Computed properties of Si7C5Ge2 (I-4m2)

The starting structure is that of SiC (F-43m), with 2/7 of the C replaced by Ge in one ordered arrangement.

How was it computed?
We optimised the atoms and lattice with plane-wave r2SCAN in VASP, keeping the symmetry. For comparison we relaxed it with the machine-learned potential PET-OMAD-S.

Computing times, on virtual CPUs of a shared AMD EPYC server
Method | k-points | One run
r2SCAN (VASP) | 10×10×10 | 2.5 min on 8 CPUs
r2SCAN+rVV10 (VASP) | 10×10×10 | 9.1 min on 6 CPUs
MN12-L (VASP) | 10×10×10 | 13 min on 16 CPUs
v2-sregTM (VASP) | 10×10×10 | 3 min on 6 CPUs
PET-OMAD-S | n/a | under 1 s on 1 CPU
One run is the wall time to compute the 14-atom cell from scratch, at fixed geometry with those k-points, plus any analysis of its bands, orbitals and charges, which differs between methods.

The formation energy's elemental references include diamond-cubic C. The density of states is a broadened average over interpolated bands, and can be 20% or more from the value at the Fermi level itself.

Where are the atoms?
The crystal is tetragonal (I-4m2). Its primitive cell in extended XYZ format, in Å:
14
Lattice="0 -3.2417 0 -3.2417 0 0 1.6208 -1.6208 -16.9324" pbc="T T T"
C 0 -3.242 -14.837
C 0 0 0
C -1.621 -1.621 -2.095
C -1.621 -1.621 -7.418
C 0 -3.242 -9.514
Si -1.621 -3.242 -1.051
Si 0 -1.621 -3.116
Si -1.621 -3.242 -6.39
Si 0 -1.621 -8.466
Si -1.621 -3.242 -10.543
Si 0 -1.621 -13.816
Si -1.621 -3.242 -15.881
Ge 0 -3.242 -4.754
Ge -1.621 -1.621 -12.178

What does the calculation predict?
Formation energy (eV/atom): r2SCAN gives 0.083, PET-OMAD-S gives 0.066
Bulk modulus (GPa): PET-OMAD-S gives 158
Density of states within 0.4 eV of E_F (states/eV per atom): r2SCAN gives 0.16

What is known of its stability?
At 0 K, PET-OMAD-S finds no imaginary vibration in a supercell of 56 atoms. In r2SCAN it is unstable against its elements.